Relaxed structures: Al3GaO6

Hydrostatic pressure was applied to Al3GaO6. The atoms and the lattice relaxed at each pressure.

Al3GaO6 (R3), at 4 GPa, relaxed in PBEsol (VASP):
{"group": "R3", "cell": {"a": 4.808, "c": 13.041}, "sites": [["Al", "3a", 0, 0, 0.1479], ["Al", "3a", 0, 0, 0.3533], ["Al", "3a", 0, 0, 0.849], ["Ga", "3a", 0, 0, 0.6415], ["O", "9b", 0.0245, 0.6709, 0.4194], ["O", "9b", 0.0415, 0.3594, 0.9167]]}

Al3GaO6 (R3), at 4 GPa, relaxed in LDA (GPAW):
{"group": "R3", "cell": {"a": 4.79, "c": 12.976}, "sites": [["Al", "3a", 0, 0, 0.1477], ["Al", "3a", 0, 0, 0.3529], ["Al", "3a", 0, 0, 0.8494], ["Ga", "3a", 0, 0, 0.6428], ["O", "9b", 0.0249, 0.6715, 0.4194], ["O", "9b", 0.0444, 0.3598, 0.9164]]}

Al3GaO6 (R3), at 4 GPa, relaxed in SCAN (VASP):
{"group": "R3", "cell": {"a": 4.785, "c": 13.002}, "sites": [["Al", "3a", 0, 0, 0.1482], ["Al", "3a", 0, 0, 0.3528], ["Al", "3a", 0, 0, 0.8491], ["Ga", "3a", 0, 0, 0.6427], ["O", "9b", 0.0239, 0.6709, 0.4193], ["O", "9b", 0.0415, 0.3591, 0.9164]]}

Al3GaO6 (R3), at 8 GPa, relaxed in PBEsol (VASP):
{"group": "R3", "cell": {"a": 4.785, "c": 12.967}, "sites": [["Al", "3a", 0, 0, 0.1511], ["Al", "3a", 0, 0, 0.6468], ["Al", "3a", 0, 0, 0.8522], ["Ga", "3a", 0, 0, 0.3586], ["O", "9b", 0.0044, 0.6911, 0.2472], ["O", "9b", 0.0157, 0.3075, 0.7499]]}

Al3GaO6 (R3), at 8 GPa, relaxed in LDA (GPAW):
{"group": "R3", "cell": {"a": 4.769, "c": 12.907}, "sites": [["Al", "3a", 0, 0, 0.1477], ["Al", "3a", 0, 0, 0.3529], ["Al", "3a", 0, 0, 0.8493], ["Ga", "3a", 0, 0, 0.6426], ["O", "9b", 0.0248, 0.6716, 0.4194], ["O", "9b", 0.0447, 0.3595, 0.9164]]}

Al3GaO6 (R3), at 8 GPa, relaxed in SCAN (VASP):
{"group": "R3", "cell": {"a": 4.764, "c": 12.933}, "sites": [["Al", "3a", 0, 0, 0.1481], ["Al", "3a", 0, 0, 0.3528], ["Al", "3a", 0, 0, 0.849], ["Ga", "3a", 0, 0, 0.6424], ["O", "9b", 0.0238, 0.671, 0.4194], ["O", "9b", 0.0416, 0.3589, 0.9165]]}

Al3GaO6 (R3), at 12 GPa, relaxed in PBEsol (VASP):
{"group": "R3", "cell": {"a": 4.763, "c": 12.898}, "sites": [["Al", "3a", 0, 0, 0.1511], ["Al", "3a", 0, 0, 0.6468], ["Al", "3a", 0, 0, 0.8522], ["Ga", "3a", 0, 0, 0.3587], ["O", "9b", 0.0045, 0.691, 0.2472], ["O", "9b", 0.0161, 0.3077, 0.7499]]}

Al3GaO6 (R3), at 12 GPa, relaxed in LDA (GPAW):
{"group": "R3", "cell": {"a": 4.749, "c": 12.842}, "sites": [["Al", "3a", 0, 0, 0.1508], ["Al", "3a", 0, 0, 0.6471], ["Al", "3a", 0, 0, 0.8524], ["Ga", "3a", 0, 0, 0.3575], ["O", "9b", 0.0051, 0.6913, 0.2472], ["O", "9b", 0.019, 0.3074, 0.7502]]}

Al3GaO6 (R3), at 12 GPa, relaxed in SCAN (VASP):
{"group": "R3", "cell": {"a": 4.745, "c": 12.864}, "sites": [["Al", "3a", 0, 0, 0.1481], ["Al", "3a", 0, 0, 0.353], ["Al", "3a", 0, 0, 0.8489], ["Ga", "3a", 0, 0, 0.6418], ["O", "9b", 0.0238, 0.6712, 0.4195], ["O", "9b", 0.042, 0.3587, 0.9166]]}
